Relaxed structures: NiAs

Films of NiAs with (11-20) faces were cut to different thicknesses. Each has the bulk's composition, and bare surfaces. The in-plane lattice was held at the bulk's, and all atoms relaxed.

NiAs (P63/mmc), relaxed in PBE (Quantum ESPRESSO):
{"group": "P6_3/mmc", "cell": {"a": 3.656, "c": 5.055}, "sites": [["As", "2c", "1/3", "2/3", 0.25], ["Ni", "2a", 0, 0, 0]]}

The (11-20) surface of NiAs (P63/mmc), 3.6 Å film, relaxed in PBE (Quantum ESPRESSO):
8
Lattice="5.054 0 0 0 6.3297 0 0 0 14.8239" pbc="T T F"
As 3.791 1.582 6.248
As 1.264 4.747 6.248
Ni 0 0 7.412
Ni 2.527 0 7.412
Ni 0 3.165 7.412
Ni 2.527 3.165 7.412
As 1.264 1.582 8.576
As 3.791 4.747 8.576

The (11-20) surface of NiAs (P63/mmc), 5.5 Å film, relaxed in PBE (Quantum ESPRESSO):
12
Lattice="5.054 0 0 0 6.3297 0 0 0 16.6479" pbc="T T F"
As 3.791 1.138 6.48
As 1.264 5.191 6.48
Ni 0 3.165 6.769
Ni 2.527 3.165 6.769
Ni 0 0 8.324
Ni 2.527 0 8.324
As 1.264 1.995 8.324
As 3.791 4.335 8.324
Ni 0 3.165 9.879
Ni 2.527 3.165 9.879
As 3.791 1.138 10.168
As 1.264 5.191 10.168

The (11-20) surface of NiAs (P63/mmc), 7.3 Å film, relaxed in PBE (Quantum ESPRESSO):
16
Lattice="5.054 0 0 0 6.3297 0 0 0 18.4718" pbc="T T F"
As 3.791 1.182 6.434
As 1.264 5.147 6.434
Ni 0 3.165 6.794
Ni 2.527 3.165 6.794
Ni 0 0 8.196
Ni 2.527 0 8.196
As 1.264 2.068 8.398
As 3.791 4.262 8.398
As 3.791 1.097 10.073
As 1.264 5.233 10.073
Ni 0 3.165 10.276
Ni 2.527 3.165 10.276
Ni 0 0 11.678
Ni 2.527 0 11.678
As 1.264 1.983 12.038
As 3.791 4.347 12.038
